Relaxed structures: HfZrSe2Te2

In HfZrSe2Te2, one Zr atom in 6 (site 1 of 2) was replaced by Sc, Nb or In. All runs used one cell of 36 atoms, in which the atoms and the lattice relaxed.

HfZrSe2Te2 (P3m1), relaxed in r2SCAN+D3(BJ):
{"group": "P3m1", "cell": {"a": 3.87, "c": 25.99}, "sites": [["Hf", "1a", 0, 0, 0.2439], ["Hf", "1a", 0, 0, 0.4942], ["Se", "1b", "1/3", "2/3", 0.0677], ["Se", "1b", "1/3", "2/3", 0.3019], ["Se", "1b", "1/3", "2/3", 0.8178], ["Se", "1c", "2/3", "1/3", 0.186], ["Te", "1b", "1/3", "2/3", 0.563], ["Te", "1c", "2/3", "1/3", 0.4254], ["Te", "1c", "2/3", "1/3", 0.6893], ["Te", "1c", "2/3", "1/3", 0.9392], ["Zr", "1a", 0, 0, 0.0108], ["Zr", "1a", 0, 0, 0.7608]]}

HfZrSe2Te2 (P3m1), relaxed in HSE06+D3(BJ):
{"group": "P3m1", "cell": {"a": 3.796, "c": 24.862}, "sites": [["Hf", "1a", 0, 0, 0.2444], ["Hf", "1a", 0, 0, 0.4957], ["Se", "1b", "1/3", "2/3", 0.0699], ["Se", "1b", "1/3", "2/3", 0.3061], ["Se", "1b", "1/3", "2/3", 0.8203], ["Se", "1c", "2/3", "1/3", 0.183], ["Te", "1b", "1/3", "2/3", 0.5682], ["Te", "1c", "2/3", "1/3", 0.4232], ["Te", "1c", "2/3", "1/3", 0.6852], ["Te", "1c", "2/3", "1/3", 0.9348], ["Zr", "1a", 0, 0, 0.0096], ["Zr", "1a", 0, 0, 0.7597]]}

Sc substituting for Zr (site 1 of 2) in HfZrSe2Te2 (P3m1), 1 in 6, relaxed in r2SCAN+D3(BJ):
{"group": "P31m", "cell": {"a": 6.686, "c": 26.038}, "sites": [["Hf", "1a", 0, 0, 0.5063], ["Hf", "1a", 0, 0, 0.7563], ["Hf", "2b", "1/3", "2/3", 0.5063], ["Hf", "2b", "1/3", "2/3", 0.7563], ["Sc", "1a", 0, 0, 0.988], ["Se", "3c", 0, 0.3333, 0.8139], ["Se", "3c", 0, 0.6655, 0.932], ["Se", "3c", 0, 0.6666, 0.1826], ["Se", "3c", 0, 0.6666, 0.6979], ["Te", "3c", 0, 0.3333, 0.3111], ["Te", "3c", 0, "1/3", 0.5751], ["Te", "3c", 0, 0.3341, 0.0607], ["Te", "3c", 0, 0.6667, 0.4374], ["Zr", "1a", 0, 0, 0.2391], ["Zr", "2b", "1/3", "2/3", 0.2392], ["Zr", "2b", "1/3", "2/3", 0.9874]]}

Sc substituting for Zr (site 1 of 2) in HfZrSe2Te2 (P3m1), 1 in 6, relaxed in rVV10:
{"group": "P31m", "cell": {"a": 6.75, "c": 26.071}, "sites": [["Hf", "1a", 0, 0, 0.2436], ["Hf", "1a", 0, 0, 0.4934], ["Hf", "2b", "1/3", "2/3", 0.2436], ["Hf", "2b", "1/3", "2/3", 0.4934], ["Sc", "1a", 0, 0, 0.0124], ["Se", "3c", 0, 0.3334, 0.3032], ["Se", "3c", 0, 0.3334, 0.8187], ["Se", "3c", 0, 0.3341, 0.0693], ["Se", "3c", 0, 0.6667, 0.1848], ["Te", "3c", 0, 0.3333, 0.5636], ["Te", "3c", 0, 0.6664, 0.9386], ["Te", "3c", 0, "2/3", 0.4231], ["Te", "3c", 0, 0.6667, 0.6879], ["Zr", "1a", 0, 0, 0.7611], ["Zr", "2b", "1/3", "2/3", 0.013], ["Zr", "2b", "1/3", "2/3", 0.7611]]}

Sc substituting for Zr (site 1 of 2) in HfZrSe2Te2 (P3m1), 1 in 6, relaxed in HSE06+D3(BJ):
{"group": "P31m", "cell": {"a": 6.558, "c": 24.945}, "sites": [["Hf", "1a", 0, 0, 0.5048], ["Hf", "1a", 0, 0, 0.7556], ["Hf", "2b", "1/3", "2/3", 0.5048], ["Hf", "2b", "1/3", "2/3", 0.7557], ["Sc", "1a", 0, 0, 0.989], ["Se", "3c", 0, 0.3332, 0.8167], ["Se", "3c", 0, 0.6653, 0.93], ["Se", "3c", 0, 0.6665, 0.1803], ["Se", "3c", 0, 0.6666, 0.6936], ["Te", "3c", 0, 0.3333, 0.3152], ["Te", "3c", 0, 0.3333, 0.0649], ["Te", "3c", 0, 0.3333, 0.5774], ["Te", "3c", 0, 0.6667, 0.4322], ["Zr", "1a", 0, 0, 0.2402], ["Zr", "2b", "1/3", "2/3", 0.2403], ["Zr", "2b", "1/3", "2/3", 0.9888]]}

Nb substituting for Zr (site 1 of 2) in HfZrSe2Te2 (P3m1), 1 in 6, relaxed in r2SCAN+D3(BJ):
{"group": "P31m", "cell": {"a": 6.649, "c": 26.015}, "sites": [["Hf", "1a", 0, 0, 0.2431], ["Hf", "1a", 0, 0, 0.4942], ["Hf", "2b", "1/3", "2/3", 0.2431], ["Hf", "2b", "1/3", "2/3", 0.4942], ["Nb", "1a", 0, 0, 0.0092], ["Se", "3c", 0, 0.3233, 0.0678], ["Se", "3c", 0, 0.3333, 0.819], ["Se", "3c", 0, 0.3333, 0.3016], ["Se", "3c", 0, 0.6666, 0.1848], ["Te", "3c", 0, 0.3333, 0.5634], ["Te", "3c", 0, 0.6666, 0.6894], ["Te", "3c", 0, 0.6667, 0.4249], ["Te", "3c", 0, 0.6711, 0.9397], ["Zr", "1a", 0, 0, 0.7614], ["Zr", "2b", "1/3", "2/3", 0.0116], ["Zr", "2b", "1/3", "2/3", 0.7614]]}

Nb substituting for Zr (site 1 of 2) in HfZrSe2Te2 (P3m1), 1 in 6, relaxed in rVV10:
{"group": "P31m", "cell": {"a": 6.707, "c": 26.101}, "sites": [["Hf", "1a", 0, 0, 0.5064], ["Hf", "1a", 0, 0, 0.7569], ["Hf", "2b", "1/3", "2/3", 0.5064], ["Hf", "2b", "1/3", "2/3", 0.757], ["Nb", "1a", 0, 0, 0.99], ["Se", "3c", 0, 0.3334, 0.8164], ["Se", "3c", 0, 0.6666, 0.6972], ["Se", "3c", 0, 0.6667, 0.1798], ["Se", "3c", 0, 0.6761, 0.9306], ["Te", "3c", 0, 0.3293, 0.061], ["Te", "3c", 0, 0.3333, 0.577], ["Te", "3c", 0, 0.3334, 0.3116], ["Te", "3c", 0, 0.6667, 0.4359], ["Zr", "1a", 0, 0, 0.2384], ["Zr", "2b", "1/3", "2/3", 0.2384], ["Zr", "2b", "1/3", "2/3", 0.9879]]}

Nb substituting for Zr (site 1 of 2) in HfZrSe2Te2 (P3m1), 1 in 6, relaxed in HSE06+D3(BJ):
{"group": "P31m", "cell": {"a": 6.509, "c": 24.92}, "sites": [["Hf", "1a", 0, 0, 0.2436], ["Hf", "1a", 0, 0, 0.4956], ["Hf", "2b", "1/3", "2/3", 0.2436], ["Hf", "2b", "1/3", "2/3", 0.4956], ["Nb", "1a", 0, 0, 0.0076], ["Se", "3c", 0, 0.323, 0.0698], ["Se", "3c", 0, 0.3332, 0.8218], ["Se", "3c", 0, 0.3333, 0.3059], ["Se", "3c", 0, 0.6666, 0.1817], ["Te", "3c", 0, 0.3333, 0.5687], ["Te", "3c", 0, 0.6666, 0.6855], ["Te", "3c", 0, 0.6667, 0.4225], ["Te", "3c", 0, 0.6707, 0.9351], ["Zr", "1a", 0, 0, 0.7605], ["Zr", "2b", "1/3", "2/3", 0.0102], ["Zr", "2b", "1/3", "2/3", 0.7605]]}

In substituting for Zr (site 1 of 2) in HfZrSe2Te2 (P3m1), 1 in 6, relaxed in r2SCAN+D3(BJ):
{"group": "P31m", "cell": {"a": 6.706, "c": 26.137}, "sites": [["Hf", "1a", 0, 0, 0.2449], ["Hf", "1a", 0, 0, 0.4938], ["Hf", "2b", "1/3", "2/3", 0.245], ["Hf", "2b", "1/3", "2/3", 0.4938], ["In", "1a", 0, 0, 0.001], ["Se", "3c", 0, 0.3291, 0.0693], ["Se", "3c", 0, 0.3332, 0.3029], ["Se", "3c", 0, 0.3333, 0.8154], ["Se", "3c", 0, 0.6664, 0.1878], ["Te", "3c", 0, 0.3333, 0.5622], ["Te", "3c", 0, 0.638, 0.9394], ["Te", "3c", 0, 0.6667, 0.4254], ["Te", "3c", 0, 0.6667, 0.6878], ["Zr", "1a", 0, 0, 0.7592], ["Zr", "2b", "1/3", "2/3", 0.0174], ["Zr", "2b", "1/3", "2/3", 0.7591]]}

In substituting for Zr (site 1 of 2) in HfZrSe2Te2 (P3m1), 1 in 6, relaxed in rVV10:
{"group": "P31m", "cell": {"a": 6.775, "c": 26.185}, "sites": [["Hf", "1a", 0, 0, 0.245], ["Hf", "1a", 0, 0, 0.4934], ["Hf", "2b", "1/3", "2/3", 0.2452], ["Hf", "2b", "1/3", "2/3", 0.4934], ["In", "1a", 0, 0, 0.9975], ["Se", "3c", 0, 0.3288, 0.0711], ["Se", "3c", 0, 0.3332, 0.3041], ["Se", "3c", 0, 0.3332, 0.8165], ["Se", "3c", 0, 0.6664, 0.1867], ["Te", "3c", 0, 0.3333, 0.563], ["Te", "3c", 0, 0.6286, 0.9385], ["Te", "3c", 0, 0.6667, 0.4237], ["Te", "3c", 0, 0.6667, 0.6866], ["Zr", "1a", 0, 0, 0.7593], ["Zr", "2b", "1/3", "2/3", 0.0194], ["Zr", "2b", "1/3", "2/3", 0.7591]]}

In substituting for Zr (site 1 of 2) in HfZrSe2Te2 (P3m1), 1 in 6, relaxed in HSE06+D3(BJ):
{"group": "P31m", "cell": {"a": 6.579, "c": 25.036}, "sites": [["Hf", "1a", 0, 0, 0.2454], ["Hf", "1a", 0, 0, 0.4952], ["Hf", "2b", "1/3", "2/3", 0.2456], ["Hf", "2b", "1/3", "2/3", 0.4952], ["In", "1a", 0, 0, 0.0012], ["Se", "3c", 0, 0.3307, 0.0714], ["Se", "3c", 0, 0.3331, 0.3071], ["Se", "3c", 0, 0.3332, 0.8179], ["Se", "3c", 0, 0.6663, 0.1849], ["Te", "3c", 0, 0.3333, 0.5673], ["Te", "3c", 0, 0.6405, 0.9349], ["Te", "3c", 0, 0.6667, 0.4231], ["Te", "3c", 0, 0.6667, 0.6839], ["Zr", "1a", 0, 0, 0.7583], ["Zr", "2b", "1/3", "2/3", 0.0154], ["Zr", "2b", "1/3", "2/3", 0.7582]]}
